Crystal record: Ga3AlP3Sb (Amm2)

The starting structure is that of GaP (F-43m), with 1/4 of the P replaced by Sb and 1/4 of the Ga replaced by Al in one ordered arrangement.

How was it computed?
Structure relaxed by PBE in the program VASP. Relaxed separately: the machine-learned potential PET-MAD-S 1.6 and r2SCAN (VASP).

Computing times, on virtual CPUs of a shared server
Method | k-points | One run
PBE (VASP) | 10×6×6 | 5.8 min on 1 CPU
r2SCAN (VASP) | 10×6×6 | 2.2 min on 6 CPUs
PET-MAD-S 1.6 | n/a | under 1 s on 1 CPU
One run is the wall time to compute the 8-atom cell from scratch, at fixed geometry with those k-points, plus any analysis of its bands, orbitals and charges, which differs between methods.

The formation energy's elemental references include orthorhombic P.

Where are the atoms?
data_Ga3AlP3Sb
_symmetry_space_group_name_H-M 'Amm2'
_symmetry_Int_Tables_number 38
_cell_length_a 4.019
_cell_length_b 8.055
_cell_length_c 11.402
_cell_angle_alpha 90
_cell_angle_beta 90
_cell_angle_gamma 90
loop_
_atom_site_label
_atom_site_fract_x
_atom_site_fract_y
_atom_site_fract_z
Al1 0.5 0 0.0172
P1 0.5 0.2509 0.1249
P2 0 0 0.3729
Ga1 0 0.2375 0.2436
Ga2 0.5 0 0.4973
Sb1 0 0 0.8755

What does the calculation predict?
Property | Method and value
Band gap (eV) | PBE gives 0.00, r2SCAN gives 0.43
Formation energy (eV/atom) | PBE gives −0.315, PET-MAD-S 1.6 gives −0.402
Volume per atom (Å³) | PBE gives 23.07, PET-MAD-S 1.6 gives 22.40, r2SCAN gives 22.39
Bulk modulus (GPa) | PBE gives 65, PET-MAD-S 1.6 gives 69, r2SCAN gives 75

It has no band gap in PBE.

What is known of its stability?
At 0 K, PBE finds no imaginary vibration at the zone centre.